Crystal record: La2InS4Cl (C2/m)

La2InS4Cl was built from Bi2InS4Cl (C2/m) by replacing Bi by La.

Method
We optimised the atoms and lattice with plane-wave r2SCAN in our DFT code, keeping the symmetry. We then ran the hybrid HSE06 (VASP) and the hybrid DD-RSH-CAM+SOC (our DFT code) on the result. For comparison we relaxed it with PBEsol (our DFT code).

Computing times, on virtual CPUs of a shared AMD EPYC server
Method | k-points | One run
r2SCAN (our DFT code) | 7×7×4 | 93 s on 1 CPU
PBEsol (our DFT code) | 7×7×4 | 52 s on 1 CPU
r2SCAN+D3(BJ)-ATM (our DFT code) | 7×7×4 | 50 s on 1 CPU
mBEEF (VASP) | 7×7×4 | not given
HSE06 (VASP) | 4×4×2 | not given
DD-RSH-CAM+SOC (our DFT code) | 4×4×2 | 6.1 min on 2 CPUs
One run is the wall time to compute the 8-atom cell from scratch, at fixed geometry with those k-points, plus any analysis of its bands, orbitals and charges, which differs between methods. One run of DD-RSH-CAM+SOC (our DFT code) leaves out the run for its permittivity.

The formation energy's elemental references include the S8 molecule. DD-RSH-CAM is a range-separated dielectric-dependent hybrid on PBE, with full exact exchange at short range and a share 1/ε∞ at long range. Its range is here the published mean, and isn't fitted. By the cell's electronic permittivity in r2SCAN, 1/ε∞ is 14.6%.

Properties
Band gap (eV): r2SCAN gives 1.57, HSE06 gives 2.08, PBEsol gives 1.04, DD-RSH-CAM+SOC gives 2.28
Formation energy (eV/atom): r2SCAN gives −2.002, PBEsol gives −1.747
Volume per atom (Å³): r2SCAN gives 23.66, PBEsol gives 22.71
Mean static permittivity: r2SCAN gives 20.4
Bulk modulus (GPa): PBEsol gives 70
Harmonic-mean electron mass (m_e): r2SCAN gives 0.275, PBEsol gives 0.237
Harmonic-mean hole mass (m_e): r2SCAN gives 0.58, PBEsol gives 0.48

In r2SCAN the gap is direct; the valence edge is mainly S p; the conduction edge is mainly In s and La d.

Stability
At 0 K, r2SCAN finds no imaginary vibration at the zone centre.

Structure
The crystal is monoclinic (C2/m). Its primitive cell in fractional coordinates:
a, b, c = 6.503, 6.503, 8.191 Å; α, β, γ = 111.36°, 111.36°, 36.28°
S 0.1591 0.1591 0.3167
S 0.8409 0.8409 0.6833
S 0.3735 0.3735 0.0612
S 0.6265 0.6265 0.9388
Cl 0.5 0.5 0.5
In 0 0 0
La 0.1835 0.1835 0.7046
La 0.8165 0.8165 0.2954

La has 2 Cl at 3.02 and 6 S at 2.86 to 3.07 Å; In has 6 S at 2.59 to 2.72 Å.